Relaxed structures: MnBi2Te4

One point defect at a time was put into MnBi2Te4: Mn vacancy; Te-on-Mn antisite; Bi-on-Te antisite (next to 3 Bi). The perfect cell has 28 atoms. Its lattice was held, and the atoms relaxed.

A neutral Mn vacancy in MnBi2Te4 (R-3m), 28-atom cell, spin-polarized, relaxed in PBE+D3(BJ) (GPAW):
{"group": "R-3m", "cell": {"a": 8.543, "c": 40.305}, "sites": [["Bi", "6c", 0, 0, 0.4169], ["Bi", "18h", 0.0012, 0.5006, 0.576], ["Mn", "9e", 0, 0.5, 0], ["Te", "6c", 0, 0, 0.1352], ["Te", "6c", 0, 0, 0.296], ["Te", "18h", 0.0046, 0.5023, 0.133], ["Te", "18h", 0.0062, 0.5031, 0.2981]]}

A neutral Te-on-Mn antisite in MnBi2Te4 (R-3m), 28-atom cell, spin-polarized, relaxed in PBE+D3(BJ) (GPAW):
{"group": "R-3m", "cell": {"a": 8.543, "c": 40.305}, "sites": [["Bi", "6c", 0, 0, 0.4276], ["Bi", "18h", 0.0017, 0.5008, 0.4231], ["Mn", "9e", 0, 0.5, 0], ["Te", "3a", 0, 0, 0], ["Te", "6c", 0, 0, 0.133], ["Te", "6c", 0, 0, 0.296], ["Te", "18h", 0.0127, 0.5063, 0.8646], ["Te", "18h", 0.0253, 0.5127, 0.2948]]}

A neutral Bi-on-Te antisite (next to 3 Bi) in MnBi2Te4 (R-3m), 28-atom cell, spin-polarized, relaxed in PBE+D3(BJ) (GPAW):
{"group": "R3m", "cell": {"a": 8.543, "c": 40.305}, "sites": [["Bi", "3a", 0, 0, 0.0771], ["Bi", "3a", 0, 0, 0.361], ["Bi", "3a", 0, 0, 0.923], ["Bi", "9b", 0.0087, 0.5043, 0.0754], ["Bi", "9b", 0.1669, 0.3338, 0.2569], ["Mn", "3a", 0, 0, 0.4999], ["Mn", "9b", 0.0024, 0.5012, 0.4997], ["Te", "3a", 0, 0, 0.2036], ["Te", "3a", 0, 0, 0.6344], ["Te", "3a", 0, 0, 0.799], ["Te", "9b", 0.0006, 0.5003, 0.7971], ["Te", "9b", 0.0015, 0.5007, 0.6343], ["Te", "9b", 0.0016, 0.5008, 0.2041], ["Te", "9b", 0.1667, 0.3333, 0.6999]]}
